Relaxed structures: V2RuCoSi2

Films of V2RuCoSi2 with (100) faces were cut to different thicknesses. Each has the bulk's composition, and bare surfaces. Indices refer to the conventional cell of the ordered crystal (Pmn21). The in-plane lattice was held at the bulk's, and all atoms relaxed.

The (100) surface of V2RuCoSi2 (Pmn21), 3.7 Å film, relaxed in PBE (Quantum ESPRESSO):
12
Lattice="6.0247 0 0 0 6.9942 0 0 0 14.8403" pbc="T T F"
Si 3.24 0.584 6.135
Si 0.038 2.692 6.094
Ru 2.543 3.066 6.5
Co 5.544 0.468 6.9
V 4.625 4.926 7.018
V 1.72 5.75 7.053
V 1.399 1.429 7.822
V 4.305 2.253 7.787
Co 0.48 3.965 7.941
Ru 3.482 6.563 8.341
Si 2.785 4.081 8.705
Si 5.986 6.189 8.746

The (100) surface of V2RuCoSi2 (Pmn21), 5.5 Å film, relaxed in PBE (Quantum ESPRESSO):
18
Lattice="6.0247 0 0 0 6.9942 0 0 0 16.6806" pbc="T T F"
Si 3.604 0.738 6.187
Co 5.886 0.464 6.4
Ru 2.173 2.688 6.427
Si 5.799 2.754 6.391
V 4.615 4.874 6.879
V 1.604 5.821 6.867
V 1.44 1.615 8.34
V 4.413 2.045 8.34
Si 2.764 3.982 8.34
Co 0.436 4.079 8.34
Ru 3.31 6.534 8.34
Si 5.814 6.518 8.34
V 4.615 4.874 9.801
V 1.604 5.821 9.814
Co 5.886 0.464 10.281
Ru 2.173 2.688 10.253
Si 5.799 2.754 10.29
Si 3.604 0.738 10.494

The (100) surface of V2RuCoSi2 (Pmn21), 7.4 Å film, relaxed in PBE (Quantum ESPRESSO):
24
Lattice="6.0247 0 0 0 6.9942 0 0 0 18.5209" pbc="T T F"
Si 3.856 1.333 6.111
Si 0.08 2.584 6.469
Ru 2.392 3.126 6.521
Co 5.84 0.375 6.659
V 4.51 4.393 6.845
V 1.652 5.735 6.851
Ru 3.549 6.578 7.848
Co 0.557 3.932 8.316
V 1.325 1.225 8.384
V 4.388 2.373 8.424
Si 5.855 6.079 8.431
Si 2.765 4.232 8.583
Si 3.26 0.735 9.938
Si 0.17 2.582 10.089
V 4.7 4.722 10.137
V 1.636 5.87 10.097
Co 5.467 0.435 10.205
Ru 2.476 3.08 10.673
V 1.515 0.896 11.676
V 4.372 2.238 11.67
Co 0.184 3.872 11.862
Ru 3.632 6.623 12
Si 5.944 6.081 12.052
Si 2.168 4.83 12.41
